Relaxed structures: Cu2ZnSiS4

In Cu2ZnSiS4, one Si atom in 4 was replaced by Cr, As or Nb. All runs used one cell of 32 atoms, in which the atoms and the lattice relaxed.

Cr substituting for Si in Cu2ZnSiS4 (Pmn21), 1 in 4, spin-polarized, relaxed in HSE06:
32
Lattice="0 6.4755 6.1584 0 -6.4746 6.1574 7.389 0.0005 6.1579" pbc="T T T"
Zn 0 -2.283 3.096
Cu 1.881 1.107 3.067
S 1.949 -1.102 3.84
S 0 2.088 4.041
Cr 0 -4.378 6.231
Cu 1.809 -1.112 6.153
Cu 5.518 -1.11 6.16
Si 0 2.15 6.182
Zn 3.681 2.252 6.208
S 1.82 -5.42 6.943
S 0 -2.29 6.937
S 1.727 1.099 6.902
S 5.569 1.055 6.943
S 0 4.165 6.89
S 3.674 -2.087 7.146
Cu 1.85 1.135 9.201
Cu 5.508 1.108 9.224
Zn 0 -2.227 9.281
Si 3.693 -2.132 9.29
Si 3.696 4.343 9.29
S 3.7 -4.143 10.003
S 1.966 -1.076 10.005
S 5.44 -1.101 9.998
S 3.689 2.332 10.004
S 5.423 5.399 10.006
S 0 2.069 10.178
Cu 1.871 -1.109 12.318
Cu 5.58 -1.112 12.311
Zn 3.708 2.253 12.366
S 5.662 1.099 13.06
S 3.715 -2.086 13.304
Cu 5.539 1.135 15.359

Cr substituting for Si in Cu2ZnSiS4 (Pmn21), 1 in 4, spin-polarized, relaxed in PBEsol:
32
Lattice="0 6.3419 6.0783 0 -6.3423 6.0787 7.2986 -0.0002 6.0785" pbc="T T T"
Zn 0 -2.239 3.047
Cu 1.864 1.081 3.028
S 1.9 -1.055 3.817
S 0 2.028 3.942
Cu 1.784 -1.089 6.072
Cu 5.445 -1.088 6.081
Si 0 2.111 6.094
Zn 3.652 2.183 6.127
Cr 0 -4.289 6.153
S 0 -2.21 6.833
S 1.727 1.051 6.836
S 0 4.14 6.795
S 1.793 -5.328 6.878
S 5.505 1.014 6.877
S 3.624 -2.028 7.015
Zn 0 -2.162 9.142
Cu 1.818 1.118 9.077
Cu 5.435 1.081 9.107
Si 3.647 -2.088 9.171
Si 3.652 4.254 9.171
S 3.66 -4.116 9.873
S 5.398 -1.055 9.895
S 1.918 -1.022 9.904
S 3.639 2.227 9.873
S 5.38 5.321 9.903
S 0 2.005 10.039
Cu 1.853 -1.088 12.16
Cu 5.515 -1.089 12.151
Zn 3.646 2.182 12.206
S 5.572 1.051 12.915
S 3.675 -2.028 13.094
Cu 5.481 1.118 15.156

Cr substituting for Si in Cu2ZnSiS4 (Pmn21), 1 in 4, spin-polarized, relaxed in r2SCAN:
32
Lattice="0 6.4064 6.1236 0 -6.4058 6.1229 7.3488 0.0003 6.1232" pbc="T T T"
Cu 1.876 1.091 3.047
Zn 0 -2.258 3.07
S 1.927 -1.079 3.837
S 0 2.059 3.994
Cu 1.795 -1.1 6.12
Cu 5.48 -1.09 6.129
Si 0 2.131 6.141
Cr 0 -4.329 6.192
Zn 3.675 2.209 6.173
S 0 4.156 6.843
S 1.82 -5.379 6.926
S 0 -2.227 6.896
S 5.529 1.027 6.927
S 1.729 1.077 6.874
S 3.652 -2.06 7.088
Cu 1.831 1.125 9.141
Zn 0 -2.186 9.215
Si 3.673 -2.11 9.238
Cu 5.473 1.091 9.171
Si 3.676 4.296 9.239
S 3.683 -4.13 9.947
S 3.666 2.276 9.947
S 5.422 -1.079 9.96
S 1.946 -1.049 9.967
S 5.403 5.357 9.968
S 0 2.035 10.093
Cu 5.554 -1.1 12.243
Cu 1.868 -1.089 12.252
Zn 3.674 2.209 12.296
S 5.62 1.078 12.997
S 3.697 -2.06 13.211
Cu 5.517 1.125 15.265

As substituting for Si in Cu2ZnSiS4 (Pmn21), 1 in 4, spin-polarized, relaxed in HSE06:
32
Lattice="0 6.5156 6.184 0 -6.5097 6.1779 7.4131 0.0029 6.181" pbc="T T T"
Zn 0 -2.268 3.076
Cu 1.89 1.111 3.112
S 1.955 -1.117 3.855
S 0 2.104 4.06
As 0 -4.35 6.226
Cu 1.846 -1.101 6.17
Cu 5.529 -1.138 6.176
Si 0 2.162 6.209
Zn 3.689 2.274 6.234
S 1.737 1.117 6.915
S 0 4.188 6.896
S 1.891 -5.501 7.009
S 0 -2.164 7.011
S 5.522 1.011 7.012
S 3.685 -2.11 7.182
Cu 1.89 1.122 9.221
Si 3.709 -2.148 9.327
Cu 5.523 1.114 9.293
Si 3.704 4.364 9.33
Zn 0 -2.233 9.356
S 3.716 -4.157 10.05
S 1.987 -1.083 10.044
S 5.458 -1.114 10.036
S 5.426 5.429 10.047
S 0 2.078 10.073
S 3.697 2.355 10.053
Cu 1.884 -1.135 12.357
Cu 5.567 -1.098 12.351
Zn 3.724 2.277 12.415
S 5.676 1.12 13.096
S 3.728 -2.107 13.363
Cu 5.523 1.125 15.402

As substituting for Si in Cu2ZnSiS4 (Pmn21), 1 in 4, spin-polarized, relaxed in PBEsol:
32
Lattice="0 6.3948 6.1153 0 -6.3827 6.1027 7.3214 0.006 6.109" pbc="T T T"
Zn 0 -2.22 3.033
Cu 1.86 1.087 3.079
S 1.905 -1.069 3.84
S 0 2.048 3.979
As 0 -4.241 6.139
Cu 1.822 -1.08 6.097
Cu 5.461 -1.111 6.105
Si 0 2.124 6.141
Zn 3.67 2.217 6.156
S 0 4.167 6.812
S 0 -2.037 6.948
S 1.751 1.074 6.852
S 1.872 -5.426 6.96
S 5.449 0.963 6.967
S 3.638 -2.049 7.059
Cu 1.872 1.105 9.1
Si 3.663 -2.104 9.217
Cu 5.461 1.093 9.188
Si 3.658 4.285 9.224
Zn 0 -2.166 9.251
S 3.669 -4.131 9.926
S 5.416 -1.063 9.949
S 0 2.013 9.883
S 3.652 2.258 9.932
S 1.946 -1.025 9.956
S 5.376 5.364 9.963
Cu 1.86 -1.105 12.214
Cu 5.499 -1.074 12.206
Zn 3.652 2.223 12.265
S 5.571 1.08 12.961
S 3.684 -2.043 13.168
Cu 5.45 1.111 15.209

As substituting for Si in Cu2ZnSiS4 (Pmn21), 1 in 4, spin-polarized, relaxed in r2SCAN:
32
Lattice="0 6.4575 6.163 0 -6.441 6.1456 7.361 0.0083 6.1543" pbc="T T T"
Zn 0 -2.249 3.053
Cu 1.87 1.093 3.096
S 1.925 -1.096 3.858
S 0 2.082 4.027
Cu 1.828 -1.08 6.144
As 0 -4.277 6.183
Cu 5.485 -1.11 6.153
Si 0 2.149 6.181
Zn 3.688 2.245 6.205
S 1.747 1.104 6.891
S 0 4.183 6.864
S 1.874 -5.463 7.002
S 0 -2.069 7.003
S 5.486 0.986 7.011
S 3.656 -2.079 7.134
Cu 1.878 1.115 9.164
Zn 0 -2.183 9.319
Si 3.684 -2.123 9.286
Cu 5.491 1.101 9.251
Si 3.677 4.326 9.295
S 3.689 -4.143 10.001
S 5.436 -1.088 10.013
S 1.969 -1.047 10.022
S 0 2.037 9.968
S 3.672 2.307 10.01
S 5.392 5.402 10.031
Cu 1.876 -1.102 12.307
Cu 5.533 -1.072 12.298
Zn 3.673 2.253 12.359
S 5.614 1.112 13.045
S 3.705 -2.07 13.288
Cu 5.483 1.123 15.318

Nb substituting for Si in Cu2ZnSiS4 (Pmn21), 1 in 4, spin-polarized, relaxed in HSE06:
32
Lattice="0 6.4986 6.1847 0 -6.4965 6.1826 7.448 0.0011 6.1837" pbc="T T T"
Zn 0 -2.283 3.076
Cu 1.892 1.108 3.115
S 1.959 -1.121 3.853
S 0 2.116 4.05
Cu 1.832 -1.108 6.17
Cu 5.547 -1.144 6.189
Si 0 2.164 6.199
Zn 3.654 2.279 6.222
Nb 0 -4.438 6.28
S 1.726 1.115 6.913
S 0 4.191 6.89
S 1.971 -5.471 6.996
S 0 -2.226 7.038
S 5.477 1.027 6.997
S 3.687 -2.094 7.184
Cu 1.898 1.12 9.218
Si 3.728 -2.139 9.329
Cu 5.556 1.109 9.299
Si 3.72 4.359 9.33
Zn 0 -2.188 9.366
S 3.733 -4.152 10.042
S 5.489 -1.12 10.037
S 3.715 2.346 10.043
S 2.009 -1.072 10.059
S 0 2.068 10.122
S 5.439 5.426 10.06
Cu 1.901 -1.143 12.372
Cu 5.616 -1.107 12.353
Zn 3.794 2.28 12.406
S 5.722 1.116 13.096
S 3.761 -2.093 13.368
Cu 5.55 1.121 15.402

Nb substituting for Si in Cu2ZnSiS4 (Pmn21), 1 in 4, spin-polarized, relaxed in PBEsol:
32
Lattice="0 6.366 6.1003 0 -6.366 6.1004 7.3613 0 6.1003" pbc="T T T"
Zn 0 -2.225 3.031
Cu 1.864 1.088 3.067
S 1.913 -1.069 3.828
S 0 2.059 3.952
Cu 1.811 -1.084 6.085
Cu 5.481 -1.13 6.102
Si 0 2.117 6.114
Zn 3.618 2.212 6.13
Nb 0 -4.361 6.216
S 0 4.16 6.794
S 1.963 -5.397 6.929
S 0 -2.138 6.921
S 5.398 0.969 6.929
S 1.726 1.064 6.85
S 3.639 -2.037 7.045
Cu 1.865 1.107 9.098
Zn 0 -2.122 9.223
Si 3.684 -2.094 9.202
Cu 5.497 1.088 9.167
Si 3.678 4.272 9.202
S 3.689 -4.125 9.9
S 5.449 -1.069 9.928
S 1.963 -1.018 9.947
S 3.672 2.241 9.9
S 5.398 5.348 9.947
S 0 2.013 9.977
Cu 1.88 -1.13 12.202
Cu 5.55 -1.084 12.186
Zn 3.743 2.212 12.23
S 5.635 1.064 12.95
S 3.722 -2.037 13.145
Cu 5.496 1.107 15.198

Nb substituting for Si in Cu2ZnSiS4 (Pmn21), 1 in 4, spin-polarized, relaxed in r2SCAN:
32
Lattice="0 6.4285 6.148 0 -6.4252 6.1445 7.4065 0.0017 6.1463" pbc="T T T"
Zn 0 -2.252 3.054
Cu 1.878 1.093 3.087
S 1.936 -1.096 3.848
S 0 2.086 4.003
Cu 1.822 -1.093 6.133
Nb 0 -4.386 6.248
Cu 5.513 -1.127 6.152
Si 0 2.141 6.159
Zn 3.639 2.239 6.18
S 0 4.177 6.846
S 1.727 1.091 6.887
S 1.974 -5.431 6.972
S 0 -2.158 6.989
S 5.433 0.996 6.973
S 3.665 -2.066 7.121
Cu 1.881 1.112 9.16
Cu 5.528 1.095 9.233
Zn 0 -2.145 9.301
Si 3.707 -2.115 9.272
Si 3.699 4.312 9.274
S 3.711 -4.138 9.978
S 5.471 -1.094 9.994
S 1.989 -1.043 10.015
S 0 2.034 10.042
S 3.695 2.289 9.979
S 5.417 5.384 10.017
Cu 1.893 -1.125 12.298
Cu 5.585 -1.091 12.279
Zn 3.767 2.241 12.326
S 5.68 1.093 13.033
S 3.741 -2.064 13.267
Cu 5.526 1.113 15.307
